Crystal record: AuCuSbBi (P3m1)

This crystal was modelled from AuCuSnBi (P3m1; itself made from SnCu by substitution) by replacing Sn by Sb.

Method
VASP relaxed the cell in PBEsol, with PBE PAW potentials (Cu, Sb, Au, Bi_d), a 500 eV cutoff, Gaussian smearing of 0.1 eV. A copy was also relaxed with the machine-learned potential PET-OMat-S.

Computing times, on virtual CPUs of a shared server
Method | k-points | One run
PBEsol (VASP) | 9×9×7 | 65 s on 1 CPU
r2SCAN (VASP) | 9×9×7 | 3.1 min on 2 CPUs
PET-OMat-S | n/a | under 1 s on 1 CPU
One run is the wall time to compute the 4-atom cell from scratch, at fixed geometry with those k-points, plus any analysis of its bands, orbitals and charges, which differs between methods.

The plasma energy is the unscreened one, from the bands' slopes on the Fermi surface, which was sampled on a fine grid of its own, and not on the k-mesh. It is not the plasmon's energy, which is shifted by transitions between bands. Among metals that have been measured, Drude fits to optical data mostly come within 10% of such values for simple and noble metals. They are up to about 40% lower for transition metals and their compounds, and lower still for strongly correlated ones. The mean over directions is a root mean square. Spin-orbit coupling can matter with Au and Bi: in tests on metals with 5d elements, it lowered the plasma energy by 5% typically and 17% at most. The product ρλ of resistivity and mean free path follows from the Fermi surface alone, which was sampled on a fine grid of its own, and not on the k-mesh. It assumes one mean free path λ for all electrons, and gives neither ρ nor λ by itself. The smaller it is, the less resistivity a thin film's or wire's surfaces add. As a guide to real films it is rough: among metals that have been measured, fits to resistivity against thickness match it for some, and are larger for most, at times tenfold. The mean over directions is a harmonic one. Spin-orbit coupling can matter with Au and Bi: in tests on W and Pt, it raised ρλ by 10 to 25%.

Structure
The crystal is trigonal (P3m1). Its primitive cell in fractional coordinates:
a, b, c = 4.38, 4.38, 5.271 Å; α, β, γ = 90°, 90°, 120°
Cu 0 0 0.9952
Sb 0.6667 0.3333 0.7704
Au 0 0 0.5051
Bi 0.3333 0.6667 0.2293

Stability
At 0 K, PBEsol finds no imaginary vibration at the zone centre.

Properties
Property | Method and value
Formation energy (eV/atom) | PBEsol gives −0.018, PET-OMat-S gives 0.000
Volume per atom (Å³) | PBEsol gives 21.90, PET-OMat-S gives 23.12
Drude plasma energy (mean over directions), in eV | PBEsol gives 7.45
Resistivity times mean free path, ρλ (mean over directions), in 10⁻¹⁶ Ω m² | PBEsol gives 9.78

It has no band gap in PBEsol.